Relaxed structures: MnAu3Al

In MnAu3Al, every Al atom was replaced by Mg, Ga, Cd or In. Each began in the structure of MnAu3Al, and the atoms and the lattice relaxed within its symmetry.

MnAu3Al (P21/m), spin-polarized, relaxed in PBEsol:
{"group": "P2_1/m", "cell": {"a": 4.708, "b": 4.663, "c": 7.58, "beta": 107.76}, "sites": [["Al", "2e", 0.3171, 0.75, 0.7033], ["Au", "2e", 0.0862, 0.25, 0.1113], ["Au", "2e", 0.2867, 0.25, 0.4999], ["Au", "2e", 0.4753, 0.25, 0.8879], ["Mn", "2e", 0.1153, 0.75, 0.2976]]}

MnAu3Al (P21/m), spin-polarized, relaxed in HSE06:
{"group": "P2_1/m", "cell": {"a": 4.804, "b": 4.765, "c": 7.658, "beta": 108.06}, "sites": [["Al", "2e", 0.3341, 0.75, 0.7132], ["Au", "2e", 0.0787, 0.25, 0.113], ["Au", "2e", 0.2792, 0.25, 0.5029], ["Au", "2e", 0.4696, 0.25, 0.891], ["Mn", "2e", 0.1218, 0.75, 0.2971]]}

MnAu3Mg (P21/m), spin-polarized, relaxed in PBEsol:
{"group": "P2_1/m", "cell": {"a": 4.775, "b": 4.716, "c": 7.664, "beta": 108.13}, "sites": [["Au", "2e", 0.0161, 0.25, 0.1046], ["Au", "2e", 0.2141, 0.25, 0.4976], ["Au", "2e", 0.4091, 0.25, 0.8881], ["Mg", "2e", 0.389, 0.75, 0.7027], ["Mn", "2e", 0.1729, 0.75, 0.2895]]}

MnAu3Mg (P21/m), spin-polarized, relaxed in HSE06:
{"group": "P2_1/m", "cell": {"a": 4.847, "b": 4.81, "c": 7.836, "beta": 107.88}, "sites": [["Au", "2e", 0.0834, 0.25, 0.1066], ["Au", "2e", 0.2739, 0.25, 0.4992], ["Au", "2e", 0.4749, 0.25, 0.89], ["Mg", "2e", 0.3274, 0.75, 0.7081], ["Mn", "2e", 0.1202, 0.75, 0.2906]]}

MnAu3Ga (P21/m), spin-polarized, relaxed in PBEsol:
{"group": "P2_1/m", "cell": {"a": 4.755, "b": 4.684, "c": 7.559, "beta": 107.9}, "sites": [["Au", "2e", 0.0951, 0.25, 0.1074], ["Au", "2e", 0.2948, 0.25, 0.4983], ["Au", "2e", 0.4835, 0.25, 0.8868], ["Ga", "2e", 0.3014, 0.75, 0.7005], ["Mn", "2e", 0.1076, 0.75, 0.2973]]}

MnAu3Ga (P21/m), spin-polarized, relaxed in HSE06:
{"group": "P2_1/m", "cell": {"a": 4.894, "b": 4.775, "c": 7.634, "beta": 108.39}, "sites": [["Au", "2e", 0.0995, 0.25, 0.109], ["Au", "2e", 0.2971, 0.25, 0.5016], ["Au", "2e", 0.4905, 0.25, 0.8902], ["Ga", "2e", 0.3069, 0.75, 0.7108], ["Mn", "2e", 0.1016, 0.75, 0.2977]]}

MnAu3Cd (P21/m), spin-polarized, relaxed in PBEsol:
{"group": "P2_1/m", "cell": {"a": 4.9, "b": 4.758, "c": 7.621, "beta": 108.47}, "sites": [["Au", "2e", 0.1124, 0.25, 0.0987], ["Au", "2e", 0.3112, 0.25, 0.4971], ["Au", "2e", 0.4933, 0.75, 0.1094], ["Cd", "2e", 0.28, 0.75, 0.6999], ["Mn", "2e", 0.0937, 0.75, 0.2922]]}

MnAu3Cd (P21/m), spin-polarized, relaxed in HSE06:
{"group": "P2_1/m", "cell": {"a": 4.989, "b": 4.852, "c": 7.777, "beta": 108.39}, "sites": [["Au", "2e", 0.1115, 0.25, 0.1009], ["Au", "2e", 0.3065, 0.25, 0.4984], ["Au", "2e", 0.4921, 0.75, 0.1074], ["Cd", "2e", 0.2899, 0.75, 0.7044], ["Mn", "2e", 0.0936, 0.75, 0.2913]]}

MnAu3In (P21/m), spin-polarized, relaxed in PBEsol:
{"group": "P2_1/m", "cell": {"a": 4.905, "b": 4.801, "c": 7.683, "beta": 108.44}, "sites": [["Au", "2e", 0.0003, 0.25, 0.0998], ["Au", "2e", 0.1938, 0.25, 0.4974], ["Au", "2e", 0.4021, 0.25, 0.8911], ["In", "2e", 0.4074, 0.75, 0.6983], ["Mn", "2e", 0.1773, 0.75, 0.2864]]}

MnAu3In (P21/m), spin-polarized, relaxed in HSE06:
{"group": "P2_1/m", "cell": {"a": 4.989, "b": 4.893, "c": 7.81, "beta": 108.21}, "sites": [["Au", "2e", 0.0058, 0.25, 0.1018], ["Au", "2e", 0.2034, 0.25, 0.4999], ["Au", "2e", 0.4055, 0.25, 0.8935], ["In", "2e", 0.4002, 0.75, 0.7035], ["Mn", "2e", 0.1774, 0.75, 0.2866]]}

MnAu3Mg (P21/m), held on the lattice of MnAu3Al, spin-polarized, relaxed in r2SCAN:
{"group": "P2_1/m", "cell": {"a": 4.757, "b": 4.736, "c": 7.633, "beta": 107.66}, "sites": [["Au", "2e", 0.0839, 0.25, 0.1065], ["Au", "2e", 0.2778, 0.25, 0.4984], ["Au", "2e", 0.4752, 0.25, 0.8886], ["Mg", "2e", 0.322, 0.75, 0.7048], ["Mn", "2e", 0.1184, 0.75, 0.2917]]}

MnAu3Mg (P21/m), held on the lattice of MnAu3Al, spin-polarized, relaxed in PBEsol:
{"group": "P2_1/m", "cell": {"a": 4.707, "b": 4.663, "c": 7.579, "beta": 107.75}, "sites": [["Au", "2e", 0.0894, 0.25, 0.1051], ["Au", "2e", 0.2841, 0.25, 0.4978], ["Au", "2e", 0.4805, 0.25, 0.888], ["Mg", "2e", 0.3127, 0.75, 0.7022], ["Mn", "2e", 0.1154, 0.75, 0.2914]]}

MnAu3Mg (P21/m), held on the lattice of MnAu3Al, spin-polarized, relaxed in HSE06:
{"group": "P2_1/m", "cell": {"a": 4.805, "b": 4.764, "c": 7.66, "beta": 108.07}, "sites": [["Au", "2e", 0.0925, 0.25, 0.1065], ["Au", "2e", 0.2829, 0.25, 0.4991], ["Au", "2e", 0.4847, 0.25, 0.8904], ["Mg", "2e", 0.3178, 0.75, 0.7076], ["Mn", "2e", 0.1114, 0.75, 0.2919]]}
